Hexagonal La3IrNi2Zn3 from first principles

The starting structure is a calculated one from the Open Quantum Materials Database.

Method
We optimised the atoms and lattice with plane-wave r2SCAN in our DFT code, keeping the symmetry. We then ran the hybrid HSE06 (our DFT code) on the result. For comparison we relaxed it with PBEsol (our DFT code) and the machine-learned potential SevenNet-0.

Computing times, on virtual CPUs of a shared AMD EPYC server
Method | k-points | One run
r2SCAN (our DFT code) | 5×5×8 | 56 s on 1 CPU
r2SCAN (VASP) | 5×5×8 | not given
PBEsol (our DFT code) | 5×5×8 | 34 s on 1 CPU
r2SCAN (our DFT code, second run) | 5×5×8 | 36 s on 1 CPU
HSE06 (our DFT code) | 5×5×8 | 2.1 min on 6 CPUs
SevenNet-0 | n/a | under 1 s on 1 CPU
PBEsol+DMFT (w2dynamics) | 8×6×6 | not given
One run is the wall time to compute the 9-atom cell from scratch, at fixed geometry with those k-points, plus any analysis of its bands, orbitals and charges, which differs between methods. DMFT's k-points and times are for primitive cells, which can have fewer atoms, and one run covers its bands and all the iterations of its loop.

The properties listed below are for a state with no moment on Ni. HSE06 tends to make a metal's bands too wide and its moments too large, so a GGA is often nearer to measurement. The density of states is a broadened average over interpolated bands, and can be 20% or more from the value at the Fermi level itself.

Properties
Formation energy (eV/atom): r2SCAN gives −0.428, PBEsol gives −0.399, SevenNet-0 gives −0.476
Volume per atom (Å³): r2SCAN gives 20.24, PBEsol gives 19.51, SevenNet-0 gives 20.15
Bulk modulus (GPa): PBEsol gives 85, SevenNet-0 gives 79
Density of states at E_F (states/eV per atom): r2SCAN gives 0.62, HSE06 gives 0.51, PBEsol gives 0.65
Shear modulus (GPa): PBEsol gives 32, SevenNet-0 gives 18
Debye temperature from elasticity (K): PBEsol gives 236, SevenNet-0 gives 182
Highest phonon at Γ (cm⁻¹): PBEsol gives 182, SevenNet-0 gives 155

It has no band gap in r2SCAN. It has none in HSE06 either. Dynamical mean-field theory (PBEsol+DMFT in w2dynamics; U = 8.5 eV and J = 0.93 eV on Ni d; no 4f states) describes the paramagnet at 600 K. Such results depend on U and J. The paramagnet is a Fermi liquid. It has a mass enhancement of 1.1 and no large unscreened d moment.

Stability
At 0 K, PBEsol finds no imaginary vibration at the zone centre.

Structure
The crystal is hexagonal (P-62m). Its primitive cell in fractional coordinates:
a, b, c = 7.237, 7.237, 4.016 Å; α, β, γ = 90°, 90°, 120°
Ni 0.6667 0.3333 0.5
Ni 0.3333 0.6667 0.5
Zn 0 0.2325 0.5
Zn 0.2325 0 0.5
Zn 0.7675 0.7675 0.5
La 0 0.5827 0
La 0.5827 0 0
La 0.4173 0.4173 0
Ir 0 0 0